Tetragonal Ni5Hg2GaC2 from first principles

The starting structure is that of Mg2Ir5GaB2 (P4/mbm), with Ir replaced by Ni, B replaced by C, and Mg replaced by Hg.

Method
VASP relaxed the atoms and the lattice in PBE, with PBE PAW potentials (C, Ni_pv, Ga_d, Hg), a 520 eV cutoff, Gaussian smearing of 0.1 eV and 3×3×10 k-points along the computed cell's own vectors. The spins are collinear and spin–orbit coupling is left out, so no moment has an orbital part. An atom's moment is the part within a sphere round it, so the atoms' moments needn't add up to the cell's.

Computing times, on virtual CPUs of a shared Intel Xeon server
Method | k-points | Work | Runs | Total CPU time
PBE (VASP) | 3×3×10 | 1 cell of 20 atoms, relaxed | 4 | 2 h
A total includes any relaxation, mostly from another method's geometry, and further runs for band edges, spin states, other properties or references, whose cells and meshes can differ.

A machine-learned potential finds that the relaxed structure, once disturbed, distorts and gains about 104 meV per atom or more. The PBE formation energy is against the pure elements, each relaxed by the same method, and has no fitted corrections. In a test on known compounds, such values lay typically 0.05 eV per atom from measured enthalpies, and over 0.18 in one case of ten.

Results
Net spin moment of the 20-atom cell: PBE gives 0.00 μB
Formation energy: PBE gives 0.349 eV/atom
Volume: PBE gives 12.26 Å³ per atom

In PBE the state given has no atom with a moment of 0.1 μB or more, and no gap or one of under 0.1 eV. Its spins started with sizes of 1.5 μB on Ni. The crystal was first relaxed from a start with parallel spins, and two other patterns of signs were then tried at that geometry. Both ended with much the same moments as the first. An order that wasn't tried may lie lower. The relaxation kept the symmetry of the atoms and their starting spins. Any distortions of under 0.02 Å were then averaged out.

As the formation energy is positive, the crystal is unstable against its elements in this method.

Structure
The crystal is tetragonal, P4/mbm (No. 127), with a = 9.450 Å, c = 2.746 Å. These and the sites are of the conventional cell, and the computed one has 20 atoms.

Element | Site | Position | Spin moment in PBE (μB)
C | 4g | 0.1143, 0.3857, 0 | 0.00
Ni | 2c | 0, 1/2, 1/2 | 0.00
Ni | 8j | 0.0643, 0.2435, 1/2 | 0.00
Ga | 2a | 0, 0, 0 | 0.00
Hg | 4g | 0.3137, 0.1863, 0 | 0.00